Relaxed structures: Cd2AsI

Hydrostatic pressure was applied to Cd2AsI. The atoms and the lattice relaxed at each pressure.

Cd2AsI (P-6m2), unstable to distortion according to a learned potential, relaxed in PBEsol (GPAW):
{"group": "P-6m2", "cell": {"a": 4.096, "c": 7.195}, "sites": [["As", "1b", 0, 0, 0.5], ["Cd", "2h", "1/3", "2/3", 0.2983], ["I", "1e", "2/3", "1/3", 0]]}

Cd2AsI (P-6m2), at 0.5 GPa, relaxed in r2SCAN (VASP):
{"group": "P-6m2", "cell": {"a": 4.15, "c": 7.277}, "sites": [["As", "1b", 0, 0, 0.5], ["Cd", "2h", "1/3", "2/3", 0.3015], ["I", "1e", "2/3", "1/3", 0]]}

Cd2AsI (P-6m2), at 0.5 GPa, relaxed in PBEsol (GPAW):
{"group": "P-6m2", "cell": {"a": 4.081, "c": 7.173}, "sites": [["As", "1b", 0, 0, 0.5], ["Cd", "2h", "1/3", "2/3", 0.2977], ["I", "1e", "2/3", "1/3", 0]]}

Cd2AsI (P-6m2), at 1 GPa, relaxed in r2SCAN (VASP):
{"group": "P-6m2", "cell": {"a": 4.136, "c": 7.252}, "sites": [["As", "1b", 0, 0, 0.5], ["Cd", "2h", "1/3", "2/3", 0.3009], ["I", "1e", "2/3", "1/3", 0]]}

Cd2AsI (P-6m2), at 1 GPa, relaxed in PBEsol (GPAW):
{"group": "P-6m2", "cell": {"a": 4.067, "c": 7.152}, "sites": [["As", "1b", 0, 0, 0.5], ["Cd", "2h", "1/3", "2/3", 0.2972], ["I", "1e", "2/3", "1/3", 0]]}

Cd2AsI (P-6m2), at 2 GPa, relaxed in r2SCAN (VASP):
{"group": "P-6m2", "cell": {"a": 4.109, "c": 7.206}, "sites": [["As", "1b", 0, 0, 0.5], ["Cd", "2h", "1/3", "2/3", 0.2998], ["I", "1e", "2/3", "1/3", 0]]}

Cd2AsI (P-6m2), at 2 GPa, relaxed in PBEsol (GPAW):
{"group": "P-6m2", "cell": {"a": 4.041, "c": 7.114}, "sites": [["As", "1b", 0, 0, 0.5], ["Cd", "2h", "1/3", "2/3", 0.2962], ["I", "1e", "2/3", "1/3", 0]]}
